Relaxed structures from a DFT study of Ta on Pb's site in Pb2ZrTiO6 (R3m)

They can include metastable forms and reference structures, such as a clean host or a free molecule. Learned potentials proposed many of the starting structures, and made any amorphous part.

A periodic cell (O36Pb11TaTi6Zr6, charge +3), relaxed in r2SCAN:
60
Lattice="5.7339 -6.621 -4.7477 -2.867 8.2762 -4.7477 5.7339 6.621 4.7477" pbc="T T T"
O 4.474 2.223 -7.58
Ti 2.916 1.559 -6.12
O 2.898 3.314 -5.421
O 4.123 5.903 -5.348
O 5.885 -1.764 -5.23
O 6.934 5.614 -5.203
O 4.177 0.742 -5.117
O 1.101 5.741 -5.019
Pb 5.778 3.381 -4.844
Ta -2.192 8.261 -4.371
Zr 5.715 0 -3.86
Zr 2.86 4.891 -3.918
Zr 8.589 5.001 -3.9
O 7.641 9.035 -3.577
O 4.512 4.15 -2.95
O 7.278 -0.864 -2.909
O -1.193 4.285 -2.934
O 8.676 6.847 -2.908
O 5.839 1.728 -2.795
O 7.255 4.049 -2.757
O 2.839 6.66 -2.823
O 4.463 8.875 -2.813
O 1.729 9.218 -2.79
O 1.538 3.95 -2.668
Pb 5.953 -3.241 -2.612
O 4.339 -0.93 -2.586
Pb 2.628 1.63 -2.465
Pb 8.419 1.648 -2.549
Pb 0.251 6.375 -2.53
Pb 5.607 6.593 -2.52
Ti 2.959 -1.647 -1.57
Ti 8.637 -1.643 -1.518
Ti -0.134 3.252 -1.52
Ti 5.711 3.295 -1.519
Ti 2.915 8.305 -1.494
O 9.784 2.736 -0.678
O 8.439 0.016 -0.62
O 4.171 2.601 -0.628
O 7.112 7.526 -0.628
O 3.134 10.017 -0.552
O 5.82 4.953 -0.55
O 4.266 7.344 -0.526
O 1.487 7.519 -0.5
O 3.851 13.08 -0.505
O 2.673 0.025 -0.405
O 0.974 1.878 -0.428
O 7.074 2.487 -0.415
Pb 8.382 4.897 -0.235
Pb 2.792 5.089 -0.166
Pb 5.974 -0.125 -0.138
Pb 5.7 9.884 -0.135
Zr 8.667 1.643 0.801
Zr 3.16 1.7 0.884
Zr 5.678 6.601 0.887
O 7.328 5.823 1.809
O 5.691 8.404 1.824
O 2.641 3.339 1.9
O 4.285 5.606 1.982
O 8.456 3.339 2.08
Pb 5.868 3.438 2.239

A periodic cell (O36Pb11TaTi6Zr6, charge +1), relaxed in r2SCAN:
60
Lattice="5.7339 -6.621 -4.7477 -2.867 8.2762 -4.7477 5.7339 6.621 4.7477" pbc="T T T"
O 4.256 2.443 -7.435
Ti 2.9 1.767 -6.312
O 7.13 5.618 -5.252
O 1.455 5.661 -5.31
O 5.691 -1.708 -5.212
O 4.223 0.694 -5.216
Pb 0.176 3.547 -5.164
O 4.386 5.746 -5.219
Pb 3.026 -1.367 -5.113
O 2.828 3.171 -5.055
O 4.574 -4.376 -5.011
Pb 5.974 3.347 -4.972
Zr 8.696 5.033 -3.954
Zr 5.811 0.029 -3.88
Zr 2.915 5.038 -3.941
O 1.233 4.159 -2.885
O 1.415 9.061 -2.86
O 4.349 -0.978 -2.79
O 5.566 1.748 -2.828
Pb 8.527 1.808 -2.813
O 6.95 4.151 -2.823
O 2.745 6.682 -2.759
Pb 6.095 6.752 -2.802
O 4.175 9.052 -2.802
Pb 5.451 -3.153 -2.658
O 7.335 -0.776 -2.696
Pb 3.043 1.827 -2.712
O 8.505 6.607 -2.726
O 4.105 4.043 -2.565
Pb 0.108 6.899 -2.553
O 7.095 9.051 -2.543
Ti 8.52 -1.797 -1.604
Ti 2.769 -1.583 -1.598
Ti 0.089 3.475 -1.612
Ti 5.774 3.308 -1.531
Ti 2.945 8.234 -1.522
O 7.222 2.407 -0.606
O 1.611 2.718 -0.604
O 1.347 7.492 -0.574
O 2.961 -0.078 -0.476
O 7.221 7.305 -0.498
O 2.745 9.89 -0.54
O 4.408 12.298 -0.493
O 4.406 2.343 -0.446
Pb 3.004 4.831 -0.44
O 5.583 4.822 -0.367
O 4.207 7.458 -0.369
O 8.941 -0.148 -0.265
Pb 5.473 0.166 -0.172
Zr 2.707 1.632 0.748
Zr 5.823 6.563 0.68
Zr 8.486 1.697 0.878
O 3.002 3.432 1.876
O 7.324 5.665 1.873
O 8.717 3.298 2.012
O 4.212 10.505 2.057
Pb 5.532 3.241 2.199
O 4.477 5.773 2.221
O 5.841 8.112 2.203
Ta 4.819 7.165 3.578

A periodic cell (O36Pb11TaTi6Zr6, charge +2, atomic moments summing to 0.8 μB), relaxed in r2SCAN:
60
Lattice="5.7339 -6.621 -4.7477 -2.867 8.2762 -4.7477 5.7339 6.621 4.7477" pbc="T T T"
O 1.931 2.423 -8.26
O 4.501 2.188 -7.544
Ti 2.915 1.574 -6.135
O 2.928 3.336 -5.414
O 4.131 5.919 -5.344
O 5.881 -1.682 -5.21
O 6.941 5.602 -5.225
O 4.171 0.768 -5.087
O 1.115 5.727 -5.017
Pb 5.761 3.368 -4.848
Ta -2.181 8.255 -4.361
Zr 5.709 -0.006 -3.868
Zr 2.852 4.9 -3.915
Zr 8.595 5.003 -3.911
O -1.194 4.292 -2.951
O 7.304 -0.83 -2.893
O 4.521 4.166 -2.942
O 8.685 6.823 -2.887
O 5.843 1.746 -2.794
O 7.268 4.05 -2.755
O 2.849 6.668 -2.821
O 4.46 8.879 -2.824
O 1.716 9.228 -2.801
O 1.552 3.957 -2.652
Pb 5.938 -3.227 -2.602
O 4.36 -0.941 -2.574
Pb 2.614 1.579 -2.483
Pb 8.423 1.666 -2.538
Pb 0.211 6.364 -2.504
Pb 5.61 6.596 -2.507
Ti 2.958 -1.659 -1.569
Ti 8.636 -1.636 -1.516
Ti -0.088 3.236 -1.511
Ti 5.705 3.287 -1.53
Ti 2.904 8.302 -1.511
O 9.793 2.738 -0.651
O 8.481 0.014 -0.605
O 4.19 2.6 -0.609
O 5.839 4.953 -0.55
O 7.108 7.534 -0.632
O 3.145 10.022 -0.567
O 4.269 7.351 -0.519
O 1.48 7.545 -0.495
O 3.88 13.06 -0.51
O 2.688 0.015 -0.43
O 0.996 1.874 -0.408
O 7.088 2.476 -0.418
Pb 8.396 4.885 -0.267
Pb 2.775 5.093 -0.151
Pb 5.983 -0.097 -0.127
Pb 5.682 9.873 -0.121
Zr 8.695 1.646 0.804
Zr 3.122 1.698 0.871
Zr 5.684 6.586 0.879
O 7.362 5.82 1.795
O 5.723 8.379 1.83
O 2.62 3.345 1.891
O 4.298 5.587 1.972
O 8.469 3.326 2.087
Pb 5.862 3.405 2.229

A periodic cell (O36Pb11TaTi6Zr6, charge +3), relaxed in r2SCAN:
60
Lattice="5.7339 -6.621 -4.7477 -2.867 8.2762 -4.7477 5.7339 6.621 4.7477" pbc="T T T"
O 4.102 2.539 -7.656
Ti 2.855 1.649 -6.252
O 4.371 0.956 -5.369
O 2.675 3.353 -5.417
O 7.245 5.863 -5.351
O 1.541 5.998 -5.366
O 5.669 -1.715 -5.182
O 4.445 5.627 -5.154
Pb 2.974 -1.522 -4.881
Pb 5.663 3.323 -4.924
Pb 2.971 8.128 -4.747
Zr 5.817 0.014 -3.913
Zr 2.733 4.916 -3.922
Zr 8.578 4.953 -3.859
O 1.045 4.333 -2.957
O 3.171 -3.088 -2.878
O 3.903 -0.141 -2.909
O 3.699 3.397 -2.865
O 6.845 4.196 -2.926
O 7.143 8.912 -2.853
O 2.959 6.628 -2.809
O 8.662 6.691 -2.842
O 1.422 8.946 -2.789
O 4.225 9.137 -2.84
O 7.066 -0.948 -2.679
O 5.578 1.762 -2.712
Pb 5.693 -3.328 -2.501
Pb 8.887 1.585 -2.529
Pb -0.059 6.602 -2.528
Pb 5.707 6.808 -2.538
Ta 3.547 1.636 -2.038
Ti 0.076 3.291 -1.59
Ti 2.794 -1.648 -1.501
Ti 8.554 -1.646 -1.478
Ti 5.987 3.354 -1.477
Ti 2.865 8.297 -1.481
O 1.877 2.447 -1.031
O 2.894 0.13 -0.647
O 5.48 4.891 -0.553
O 4.33 7.522 -0.557
O 8.557 -0.022 -0.489
O 4.496 2.228 -0.503
O 10.289 2.307 -0.498
O 7.371 2.724 -0.535
O 7.229 7.329 -0.523
O 2.814 9.939 -0.534
O 1.504 7.439 -0.407
O 4.447 12.374 -0.437
Pb 5.665 9.869 -0.152
Pb 2.958 5.027 -0.113
Zr 8.644 1.719 0.885
Zr 5.791 6.597 0.857
Zr 2.83 1.615 0.953
O 2.967 3.419 1.842
O 5.668 8.398 1.812
O 7.102 5.536 1.948
O 4.114 5.878 1.863
O 4.189 10.617 2.058
Pb 5.612 3.36 2.27
Pb 5.631 6.594 4.644

A periodic cell (O36Pb11TaTi6Zr6, charge +1), relaxed in r2SCAN:
60
Lattice="5.7339 -6.621 -4.7477 -2.867 8.2762 -4.7477 5.7339 6.621 4.7477" pbc="T T T"
O 4.24 2.336 -7.582
Ti 2.995 1.593 -6.481
O 4.331 0.732 -5.358
O 4.193 5.837 -5.317
O 5.821 -1.725 -5.238
O 1.26 5.625 -5.175
Pb 5.892 3.489 -5.056
O 6.937 5.731 -5.04
O 1.596 0.797 -4.946
O 3 3.09 -4.931
Zr 2.92 5.104 -3.954
Zr 5.617 0.102 -3.908
Zr 8.716 4.939 -3.877
Ta 1.952 2.149 -3.572
O 7.176 -0.971 -2.899
O 4.59 4.305 -2.869
O 4.135 9.061 -2.873
O 4.254 -0.984 -2.78
O 5.815 1.722 -2.765
O 7.265 3.974 -2.773
O 1.383 8.943 -2.795
Pb 5.975 -3.094 -2.709
O 0.295 1.548 -2.661
Pb 5.877 6.514 -2.714
O 2.804 6.637 -2.713
O 8.431 6.612 -2.694
O 1.687 3.853 -2.648
Pb 0.158 6.885 -2.616
O 7.162 9.073 -2.567
Pb 8.386 1.812 -2.52
Ti 2.936 -1.596 -1.552
Ti 5.656 3.336 -1.616
Ti 8.645 -1.65 -1.509
Ti 2.888 8.324 -1.548
Ti -0.063 3.334 -1.442
O 5.913 4.982 -0.552
O 2.771 -0.087 -0.452
O 8.473 -0.063 -0.465
Pb 0.345 0.056 -0.513
O 7.154 2.399 -0.518
O 10.009 2.472 -0.543
O 4.399 2.553 -0.453
O 1.471 7.355 -0.498
O 4.286 7.512 -0.467
O 2.712 9.916 -0.527
Pb 5.68 10.061 -0.494
O 4.167 12.489 -0.539
O 1.282 2.463 -0.288
Pb 2.584 5.172 -0.281
Pb 5.897 0.27 -0.237
Pb 8.449 4.988 -0.099
Zr 2.945 1.766 0.732
Zr 5.573 6.499 0.781
Zr 8.7 1.614 0.855
O 8.465 3.356 1.887
O 4.516 10.621 1.862
O 7.142 5.624 1.956
O 4.24 5.672 2.033
O 2.773 3.275 2.09
Pb 6 3.368 2.163

A periodic cell (O36Pb11TaTi6Zr6, charge +2, atomic moments summing to 0.8 μB), relaxed in r2SCAN:
60
Lattice="5.7339 -6.621 -4.7477 -2.867 8.2762 -4.7477 5.7339 6.621 4.7477" pbc="T T T"
O 4.117 2.547 -7.669
Ti 2.848 1.655 -6.263
O 4.367 0.991 -5.352
O 2.692 3.364 -5.419
O 7.257 5.884 -5.359
O 1.558 5.991 -5.367
O 5.605 -1.667 -5.154
O 4.455 5.626 -5.153
Pb 3.019 -1.549 -4.902
Pb 5.614 3.301 -4.902
Pb 2.937 8.13 -4.768
Zr 5.821 0.01 -3.911
Zr 2.741 4.902 -3.906
Zr 8.554 4.95 -3.859
O 3.178 -3.1 -2.879
O 3.914 -0.215 -2.912
O 3.746 3.422 -2.858
O 6.84 4.201 -2.929
O 1.05 4.351 -2.942
O 7.153 8.913 -2.858
O 2.977 6.636 -2.816
O 8.678 6.692 -2.829
O 1.425 8.954 -2.8
O 4.218 9.144 -2.834
O 7.068 -0.954 -2.671
O 5.591 1.753 -2.709
Pb 5.704 -3.321 -2.495
Pb 8.901 1.607 -2.532
Pb -0.084 6.6 -2.523
Pb 5.683 6.792 -2.528
Ta 3.546 1.599 -2.056
Ti 0.104 3.265 -1.567
Ti 2.803 -1.657 -1.51
Ti 8.555 -1.641 -1.477
Ti 5.958 3.341 -1.47
Ti 2.862 8.299 -1.497
O 1.837 2.404 -1.052
O 2.939 0.098 -0.634
O 5.479 4.927 -0.572
O 4.324 7.524 -0.561
O 8.551 -0.026 -0.486
O 4.491 2.29 -0.487
O 10.255 2.287 -0.497
O 7.359 2.727 -0.52
O 7.23 7.35 -0.522
O 2.822 9.944 -0.544
O 1.507 7.433 -0.423
O 4.457 12.366 -0.436
Pb 2.987 5.04 -0.105
Pb 5.634 9.881 -0.121
Zr 2.845 1.636 0.914
Zr 8.636 1.712 0.882
Zr 5.812 6.593 0.856
O 2.967 3.427 1.844
O 5.657 8.384 1.807
O 4.113 5.883 1.855
O 7.09 5.524 1.967
O 4.167 10.618 2.035
Pb 5.615 3.35 2.27
Pb 5.638 6.609 4.648

A periodic cell (O36Pb11TaTi6Zr6, charge +2, atomic moments summing to 0.7 μB), relaxed in r2SCAN:
60
Lattice="5.7339 -6.621 -4.7477 -2.867 8.2762 -4.7477 5.7339 6.621 4.7477" pbc="T T T"
O 4.406 2.361 -7.313
O 1.523 2.657 -7.253
Ti 2.885 1.733 -6.367
Pb 5.898 3.244 -5.392
Pb 0.094 3.545 -5.278
O 1.459 5.566 -5.231
O 4.232 0.642 -5.149
O 1.559 0.832 -5.056
O 7.056 5.63 -5.123
O 4.414 5.997 -5.07
O 5.819 -1.875 -5.015
O 3.058 3.156 -4.99
Zr 5.746 -0.023 -3.991
Zr 2.97 5.009 -4.011
Pb 8.565 1.705 -3.133
Pb 5.956 6.646 -3.088
Pb 2.913 1.76 -3.012
Pb 0.084 6.802 -2.853
Pb 5.392 -3.147 -2.717
O 5.61 1.673 -2.674
O 1.469 3.99 -2.661
O 7.165 4.069 -2.657
O 8.475 6.631 -2.669
O 4.321 8.966 -2.724
O 4.273 -0.89 -2.61
O 7.277 -0.729 -2.583
O -1.392 4.219 -2.594
O 4.337 4.204 -2.561
O 2.699 6.596 -2.633
O 1.472 9.133 -2.617
O 1.283 -0.55 -2.319
Ti 8.567 -1.732 -1.673
Ti 5.787 3.318 -1.68
Ti 2.922 8.291 -1.673
Ti 2.697 -1.515 -1.571
Ti 0.01 3.445 -1.646
Pb 3.003 5.079 -0.684
Pb 8.665 5.174 -0.713
Pb 5.556 0.148 -0.625
O 1.092 1.895 -0.562
O 10.118 2.305 -0.452
O 7.015 2.366 -0.358
O 4.137 7.294 -0.363
O 4.488 12.325 -0.377
O 4.263 2.436 -0.321
O 1.42 7.536 -0.35
O 2.953 9.793 -0.319
O 3.088 -0.227 -0.187
O 9.222 -0.069 -0.193
O 5.727 4.8 -0.24
Zr 2.666 1.629 0.668
Zr 5.768 6.624 0.652
Zr 2.914 11.638 0.674
Zr 8.527 1.733 0.799
Pb 5.538 3.208 1.626
O 2.842 3.377 1.986
O 8.601 3.399 1.995
O 5.505 8.3 1.992
O 4.402 5.887 2.282
Ta 5.19 7.173 3.655

A periodic cell (O36Pb11TaTi6Zr6, charge +3), relaxed in HSE06:
60
Lattice="5.7339 -6.621 -4.7477 -2.867 8.2762 -4.7477 5.7339 6.621 4.7477" pbc="T T T"
O 2.955 0.238 -7.665
O 4.471 2.239 -7.592
Ti 2.93 1.551 -6.1
O 2.904 3.295 -5.418
O 4.145 5.887 -5.356
O 5.871 -1.775 -5.248
O 6.947 5.655 -5.222
O 4.194 0.737 -5.137
O 1.127 5.758 -5.068
Pb 5.783 3.381 -4.793
Pb 3.121 8.138 -4.84
Ta -2.185 8.262 -4.363
Zr 2.875 4.883 -3.907
Zr 8.593 5.008 -3.887
Zr 5.704 0.004 -3.841
O 7.636 9.032 -3.622
O 7.258 -0.873 -2.922
O 4.497 4.138 -2.945
O -1.209 4.28 -2.942
O 5.836 1.731 -2.819
O 7.232 4.066 -2.785
O 2.848 6.652 -2.84
O 4.465 8.887 -2.841
O 1.733 9.198 -2.796
O 1.514 3.961 -2.712
Pb 5.987 -3.25 -2.58
O 4.305 -0.909 -2.61
Pb 8.409 1.653 -2.533
Pb 0.261 6.351 -2.497
Pb 5.601 6.602 -2.486
Pb 2.611 1.632 -2.438
Ti 2.977 -1.647 -1.558
Ti 8.645 -1.638 -1.502
Ti -0.153 3.247 -1.502
Ti 5.715 3.298 -1.5
Ti 2.905 8.305 -1.475
O 9.785 2.727 -0.697
O 8.435 0.009 -0.637
O 4.196 2.58 -0.621
O 5.807 4.94 -0.551
O 7.136 7.509 -0.637
O 3.11 10.015 -0.552
O 0.968 1.881 -0.452
O 4.274 7.369 -0.548
O 1.503 7.506 -0.516
O 3.869 13.077 -0.496
O 2.667 0.029 -0.413
O 7.082 2.488 -0.45
Pb 8.381 4.909 -0.166
Pb 2.794 5.075 -0.106
Pb 5.698 9.874 -0.086
Zr 8.668 1.644 0.798
Zr 3.174 1.686 0.893
Zr 5.666 6.607 0.886
O 7.295 5.83 1.803
O 5.671 8.404 1.813
O 2.659 3.342 1.875
O 8.452 3.364 2.036
O 4.261 5.623 1.952
Pb 5.874 3.443 2.272

A periodic cell (O36Pb11TaTi6Zr6, charge +1), relaxed in HSE06:
60
Lattice="5.7339 -6.621 -4.7477 -2.867 8.2762 -4.7477 5.7339 6.621 4.7477" pbc="T T T"
O 4.251 2.432 -7.442
Ti 2.908 1.79 -6.309
O 7.133 5.601 -5.257
O 1.446 5.663 -5.308
O 5.704 -1.712 -5.244
O 4.234 0.7 -5.224
O 4.383 5.743 -5.228
Pb 3.051 -1.336 -5.078
O 2.827 3.185 -5.092
Pb 0.184 3.582 -5.131
Pb 5.984 3.37 -4.919
Zr 5.822 0.033 -3.87
Zr 2.918 5.049 -3.926
Zr 8.699 5.036 -3.93
O 1.252 4.125 -2.885
O 1.397 9.033 -2.896
O 4.341 -0.988 -2.829
O 5.575 1.735 -2.822
Pb 8.512 1.841 -2.818
O 6.953 4.139 -2.828
O 2.757 6.67 -2.754
Pb 6.12 6.778 -2.778
O 4.166 9.039 -2.816
O 7.334 -0.81 -2.717
Pb 3.067 1.845 -2.679
O 8.499 6.597 -2.726
Pb 5.423 -3.134 -2.631
O 4.118 4.035 -2.593
Pb 0.118 6.92 -2.516
O 7.091 9.033 -2.545
Ti 8.494 -1.816 -1.614
Ti 2.748 -1.567 -1.595
Ti 0.101 3.482 -1.611
Ti 5.793 3.307 -1.509
Ti 2.965 8.227 -1.505
O 7.205 2.406 -0.594
O 1.6 2.71 -0.603
O 1.363 7.482 -0.576
O 2.75 9.881 -0.568
O 2.943 -0.066 -0.513
O 4.386 2.365 -0.469
O 7.225 7.311 -0.49
O 4.396 12.301 -0.506
Pb 3.021 4.812 -0.439
O 5.595 4.828 -0.394
O 4.215 7.455 -0.385
O 8.924 -0.152 -0.289
O 10.284 2.237 -0.29
Pb 5.473 0.19 -0.13
Zr 5.834 6.559 0.68
Zr 2.691 1.636 0.759
Zr 8.491 1.689 0.898
O 2.994 3.42 1.887
O 7.323 5.652 1.874
O 8.715 3.292 2.008
O 4.231 10.502 2.031
O 4.47 5.773 2.21
O 5.818 8.088 2.195
Pb 5.538 3.258 2.265
Ta 4.786 7.164 3.558

A periodic cell (O36Pb11TaTi6Zr6, charge +2, net moment 1 μB), relaxed in HSE06:
60
Lattice="5.7339 -6.621 -4.7477 -2.867 8.2762 -4.7477 5.7339 6.621 4.7477" pbc="T T T"
O 2.965 0.211 -7.634
O 4.511 2.204 -7.56
Ti 2.909 1.567 -6.11
O 2.89 3.322 -5.434
O 4.138 5.898 -5.362
O 5.864 -1.589 -5.218
O 6.939 5.649 -5.24
O 4.167 0.809 -5.09
O 1.139 5.722 -5.086
Pb 5.767 3.347 -4.784
Pb 3.133 8.167 -4.816
Ta -2.16 8.256 -4.343
Zr 2.86 4.893 -3.9
Zr 8.581 5.017 -3.908
Zr 5.691 -0.014 -3.849
O 7.661 9.018 -3.533
O 4.494 4.152 -2.952
O -1.209 4.329 -3.012
O 7.282 -0.815 -2.895
O 4.461 8.886 -2.855
O 5.844 1.771 -2.819
O 7.245 4.065 -2.781
O 2.848 6.659 -2.84
O 1.742 9.231 -2.816
O 1.521 3.958 -2.692
Pb 5.965 -3.251 -2.556
O 4.316 -0.919 -2.599
Pb 2.571 1.561 -2.475
Pb 8.407 1.669 -2.513
Pb 0.19 6.324 -2.467
Pb 5.588 6.599 -2.485
Ti -0.118 3.216 -1.556
Ti 2.983 -1.652 -1.547
Ti 8.645 -1.628 -1.506
Ti 5.701 3.28 -1.51
Ti 2.896 8.307 -1.482
O 7.123 7.517 -0.652
O 8.477 0.008 -0.616
O 4.185 2.584 -0.623
O 9.752 2.742 -0.643
O 5.814 4.94 -0.571
O 4.268 7.368 -0.555
O 3.122 10.03 -0.583
O 1.505 7.577 -0.502
O 3.865 13.092 -0.502
O 2.733 -0.024 -0.393
O 1.003 1.77 -0.419
O 7.059 2.478 -0.436
Pb 8.416 4.864 -0.218
Pb 2.725 5.075 -0.106
Pb 5.67 9.861 -0.1
Zr 8.716 1.647 0.804
Zr 3.156 1.688 0.875
Zr 5.663 6.566 0.866
O 2.62 3.351 1.843
O 7.319 5.821 1.789
O 5.724 8.354 1.777
O 4.264 5.605 1.948
O 8.446 3.344 2.051
Pb 5.897 3.399 2.242

A periodic cell (O36Pb11TaTi6Zr6, charge +2, net moment 1 μB), relaxed in HSE06:
60
Lattice="5.7339 -6.621 -4.7477 -2.867 8.2762 -4.7477 5.7339 6.621 4.7477" pbc="T T T"
O 4.419 2.349 -7.296
O 1.54 2.586 -7.311
Ti 2.863 1.737 -6.404
Pb 5.894 3.258 -5.449
Pb 0.131 3.586 -5.247
O 1.455 5.577 -5.154
O 7.069 5.684 -5.067
O 4.425 5.936 -5.102
O 5.795 -1.865 -5.016
O 4.196 0.66 -5.043
O 3.01 3.162 -5.013
Zr 5.766 -0.029 -3.979
Zr 3.002 5.001 -4.007
Pb 8.529 1.726 -3.182
Pb 2.945 1.714 -3.115
Pb 6 6.654 -3.104
Pb 0.145 6.797 -2.956
Pb 5.432 -3.135 -2.729
O 1.439 4.007 -2.651
O 4.3 8.991 -2.676
O 4.394 -0.941 -2.558
O 7.346 -0.777 -2.625
O 1.532 -0.723 -2.633
O 5.654 1.652 -2.631
O 4.324 4.149 -2.572
O 7.141 4.093 -2.634
O 2.754 6.58 -2.612
O 8.506 6.612 -2.633
O 1.465 9.062 -2.611
Ti 8.561 -1.735 -1.665
Ti 5.788 3.336 -1.696
Ti 0.028 3.478 -1.652
Ti 2.916 8.295 -1.671
Ti 2.74 -1.561 -1.633
Pb 3.023 5.124 -0.685
Pb 8.682 5.19 -0.714
Pb 5.502 0.2 -0.613
O 1.007 1.927 -0.497
O 10.022 2.36 -0.425
O 4.48 12.35 -0.396
O 4.246 2.395 -0.291
O 6.983 2.438 -0.309
O 5.623 4.819 -0.254
O 4.118 7.313 -0.317
O 1.427 7.521 -0.333
O 7.246 7.471 -0.35
O 2.903 9.806 -0.315
O 3.057 -0.202 -0.234
O 9.081 -0.023 -0.219
Zr 2.614 1.618 0.646
Zr 5.778 6.625 0.667
Zr 2.937 11.649 0.661
Zr 8.453 1.75 0.834
Pb 5.482 3.248 1.589
O 2.891 3.347 2.03
O 8.684 3.35 2.068
O 5.545 8.256 2.06
O 4.348 10.807 2.135
O 4.488 5.896 2.365
Ta 5.045 7.269 3.713

A periodic cell (O36Pb11TaTi6Zr6, charge +3), relaxed in DD-RSH-CAM:
60
Lattice="5.7339 -6.621 -4.7477 -2.867 8.2762 -4.7477 5.7339 6.621 4.7477" pbc="T T T"
O 2.975 0.262 -7.673
O 4.448 2.277 -7.613
Ti 2.952 1.537 -6.091
O 2.917 3.274 -5.413
O 4.17 5.865 -5.359
O 5.867 -1.784 -5.274
O 4.235 0.741 -5.162
O 6.974 5.687 -5.248
O 1.161 5.78 -5.113
Pb 5.791 3.383 -4.758
Pb 3.142 8.118 -4.805
Ta -2.194 8.268 -4.376
Zr 2.884 4.874 -3.903
Zr 8.59 5.021 -3.873
Zr 5.684 0.004 -3.825
O 7.618 9.027 -3.673
O 7.231 -0.903 -2.92
O 4.486 4.119 -2.927
O -1.228 4.262 -2.936
O 4.453 8.906 -2.863
O 5.841 1.735 -2.826
O 1.482 3.984 -2.751
O 7.2 4.079 -2.812
O 2.872 6.647 -2.849
O 1.729 9.172 -2.781
Pb 6.017 -3.273 -2.554
O 4.264 -0.883 -2.629
Pb 8.384 1.666 -2.51
Pb 0.269 6.334 -2.461
Pb 5.603 6.611 -2.459
Pb 2.593 1.628 -2.414
Ti 2.979 -1.644 -1.551
Ti 8.642 -1.639 -1.501
Ti -0.163 3.235 -1.503
Ti 5.705 3.299 -1.49
Ti 2.903 8.311 -1.469
O 9.786 2.712 -0.711
O 8.423 0.008 -0.648
O 4.221 2.553 -0.597
O 5.8 4.936 -0.552
O 4.302 7.392 -0.573
O 7.165 7.493 -0.629
O 0.964 1.88 -0.499
O 7.1 2.492 -0.489
O 1.534 7.475 -0.518
O 3.098 10.013 -0.546
O 3.893 13.065 -0.486
O 2.653 0.042 -0.417
Pb 8.368 4.9 -0.116
Pb 2.778 5.075 -0.064
Pb 5.702 9.876 -0.049
Zr 8.665 1.652 0.785
Zr 3.197 1.673 0.907
Zr 5.651 6.606 0.879
O 7.264 5.843 1.821
O 5.666 8.401 1.803
O 2.681 3.341 1.864
O 4.231 5.647 1.94
O 8.442 3.397 2.007
Pb 5.87 3.457 2.315

A periodic cell (O36Pb11TaTi6Zr6, charge +1), relaxed in DD-RSH-CAM:
60
Lattice="5.7339 -6.621 -4.7477 -2.867 8.2762 -4.7477 5.7339 6.621 4.7477" pbc="T T T"
O 4.248 2.422 -7.439
Ti 2.905 1.791 -6.302
O 5.708 -1.71 -5.26
O 7.13 5.593 -5.264
O 1.44 5.665 -5.308
O 4.231 0.702 -5.23
O 4.378 5.745 -5.235
Pb 3.063 -1.321 -5.051
O 2.808 3.195 -5.118
Pb 0.201 3.597 -5.105
Pb 5.995 3.379 -4.891
Zr 5.835 0.03 -3.862
Zr 8.708 5.043 -3.925
Zr 2.926 5.055 -3.918
O 1.266 4.11 -2.882
O 1.389 9.032 -2.917
O 4.34 -0.994 -2.843
O 5.591 1.726 -2.817
Pb 8.512 1.868 -2.824
O 6.966 4.123 -2.83
O 2.758 6.675 -2.759
Pb 6.135 6.799 -2.771
O 4.164 9.036 -2.815
O 7.329 -0.831 -2.726
O 8.493 6.593 -2.73
Pb 5.41 -3.128 -2.612
Pb 3.081 1.857 -2.649
O 4.134 4.03 -2.616
O 7.091 9.016 -2.561
Pb 0.121 6.926 -2.486
Ti 8.489 -1.818 -1.61
Ti 2.744 -1.565 -1.592
Ti 0.105 3.481 -1.607
Ti 5.798 3.306 -1.503
Ti 2.975 8.217 -1.501
O 7.191 2.41 -0.583
O 1.589 2.704 -0.601
O 1.368 7.483 -0.579
O 2.746 9.876 -0.58
O 2.942 -0.062 -0.527
O 4.369 2.381 -0.494
O 7.225 7.307 -0.498
O 4.39 12.309 -0.516
Pb 3.035 4.785 -0.412
O 5.599 4.829 -0.405
O 4.219 7.45 -0.396
O 8.916 -0.151 -0.311
O 10.268 2.239 -0.316
Pb 5.459 0.202 -0.11
Zr 5.84 6.551 0.681
Zr 2.671 1.628 0.772
Zr 8.486 1.69 0.907
O 2.991 3.418 1.887
O 7.329 5.654 1.87
O 8.721 3.288 2.012
O 4.25 10.511 2.013
O 4.462 5.776 2.207
O 5.8 8.083 2.188
Pb 5.53 3.249 2.294
Ta 4.773 7.166 3.548

A periodic cell (O36Pb11TaTi6Zr6, charge +2, net moment 1 μB), relaxed in DD-RSH-CAM:
60
Lattice="5.7339 -6.621 -4.7477 -2.867 8.2762 -4.7477 5.7339 6.621 4.7477" pbc="T T T"
O 2.992 0.229 -7.64
O 4.489 2.243 -7.586
Ti 2.933 1.553 -6.102
O 2.91 3.31 -5.429
O 4.178 5.872 -5.352
O 6.98 5.698 -5.268
O 5.855 -1.575 -5.218
O 4.222 0.821 -5.123
O 1.192 5.745 -5.143
Pb 3.153 8.156 -4.782
Pb 5.765 3.331 -4.735
Ta -2.153 8.249 -4.358
Zr 2.866 4.884 -3.884
Zr 8.573 5.031 -3.9
Zr 5.661 -0.026 -3.819
O 7.661 9.008 -3.581
O -1.238 4.325 -3.01
O 7.245 -0.851 -2.885
O 4.476 4.134 -2.931
O 2.895 6.661 -2.858
O 4.451 8.919 -2.89
O 5.848 1.777 -2.834
O 7.208 4.083 -2.823
O 1.743 9.201 -2.797
O 1.466 4.009 -2.73
O 4.253 -0.878 -2.627
Pb 6.008 -3.282 -2.497
Pb 2.514 1.493 -2.46
Pb 8.371 1.694 -2.488
Pb 5.576 6.606 -2.457
Pb 0.174 6.29 -2.426
Ti -0.133 3.216 -1.567
Ti 2.986 -1.658 -1.532
Ti 8.651 -1.624 -1.505
Ti 5.683 3.283 -1.506
Ti 2.889 8.308 -1.479
O 8.46 0.012 -0.625
O 4.228 2.559 -0.595
O 9.747 2.732 -0.649
O 5.806 4.942 -0.57
O 4.314 7.409 -0.588
O 7.162 7.507 -0.643
O 3.111 10.036 -0.59
O 1.006 1.752 -0.451
O 7.084 2.499 -0.496
O 1.554 7.552 -0.498
O 3.906 13.072 -0.492
O 2.73 -0.025 -0.389
Pb 8.395 4.829 -0.144
Pb 2.698 5.074 -0.056
Pb 5.66 9.84 -0.073
Zr 8.735 1.634 0.782
Zr 3.183 1.678 0.885
Zr 5.639 6.56 0.858
O 5.729 8.364 1.75
O 2.638 3.348 1.835
O 7.28 5.865 1.819
O 4.214 5.639 1.922
O 8.425 3.393 1.997
Pb 5.9 3.367 2.285
